Relaxed structures: Mo8Cr

Films of Mo8Cr were cut with (100) or (110) faces. Each has the bulk's composition, and bare surfaces. The in-plane lattice was held at the bulk's, and all atoms relaxed.

The (100) surface of Mo8Cr (I4/mmm), 9.3 Å film, relaxed in r2SCAN:
18
Lattice="9.357 0 0 0 3.1246 0 0 0 20.7866" pbc="T T F"
Mo 0 0 6.645
Mo 3.448 0 6.656
Mo 5.909 0 6.656
Mo 1.571 1.562 7.98
Mo 7.786 1.562 7.98
Cr 4.679 1.562 8.166
Mo 0 0 9.611
Mo 3.133 0 9.617
Mo 6.224 0 9.617
Mo 1.545 1.562 11.169
Mo 4.679 1.562 11.176
Mo 7.812 1.562 11.169
Cr 0 0 12.62
Mo 3.108 0 12.806
Mo 6.249 0 12.806
Mo 1.231 1.562 14.13
Mo 4.679 1.562 14.141
Mo 8.126 1.562 14.13

The (100) surface of Mo8Cr (I4/mmm), 9.3 Å film, relaxed in PBEsol:
18
Lattice="9.2965 0 0 0 3.1037 0 0 0 20.7866" pbc="T T F"
Mo 0 0 6.661
Mo 3.411 0 6.681
Mo 5.886 0 6.681
Mo 1.568 1.552 7.994
Mo 7.729 1.552 7.994
Cr 4.648 1.552 8.19
Mo 0 0 9.607
Mo 3.113 0 9.622
Mo 6.184 0 9.622
Mo 1.536 1.552 11.164
Mo 4.648 1.552 11.18
Mo 7.761 1.552 11.164
Cr 0 0 12.597
Mo 3.08 0 12.792
Mo 6.216 0 12.792
Mo 1.237 1.552 14.105
Mo 4.648 1.552 14.125
Mo 8.059 1.552 14.105

The (110) surface of Mo8Cr (I4/mmm), 13.1 Å film, relaxed in r2SCAN:
18
Lattice="6.7984 0.0005 0 -0.7183 3.041 0 0 0 23.9249" pbc="T T F"
Mo 4.314 1.019 6.542
Mo 1.766 2.022 6.542
Mo 0 0 6.593
Mo 2.11 0.498 8.632
Cr -0.359 1.52 8.637
Mo 3.97 2.543 8.632
Mo 0 0 10.818
Mo 4.306 1.017 10.842
Mo 1.774 2.024 10.842
Mo 2.133 0.504 13.083
Mo -0.359 1.52 13.107
Mo 3.947 2.538 13.083
Cr 0 0 15.288
Mo 4.329 1.023 15.293
Mo 1.751 2.019 15.293
Mo -0.359 1.52 17.332
Mo 2.125 0.502 17.383
Mo 3.955 2.539 17.383

The (110) surface of Mo8Cr (I4/mmm), 13.1 Å film, relaxed in PBEsol:
18
Lattice="6.7543 0.0008 0 -0.7135 3.0206 0 0 0 23.9249" pbc="T T F"
Mo 0 0 6.636
Mo 4.279 1.011 6.575
Mo 1.762 2.011 6.575
Mo 2.099 0.496 8.657
Cr -0.357 1.51 8.655
Mo 3.942 2.526 8.657
Mo 0 0 10.827
Mo 4.279 1.011 10.85
Mo 1.762 2.011 10.85
Mo 2.119 0.5 13.075
Mo -0.357 1.51 13.098
Mo 3.922 2.521 13.075
Cr 0 0 15.269
Mo 4.298 1.015 15.268
Mo 1.742 2.006 15.268
Mo -0.357 1.51 17.289
Mo 2.119 0.501 17.35
Mo 3.922 2.521 17.35
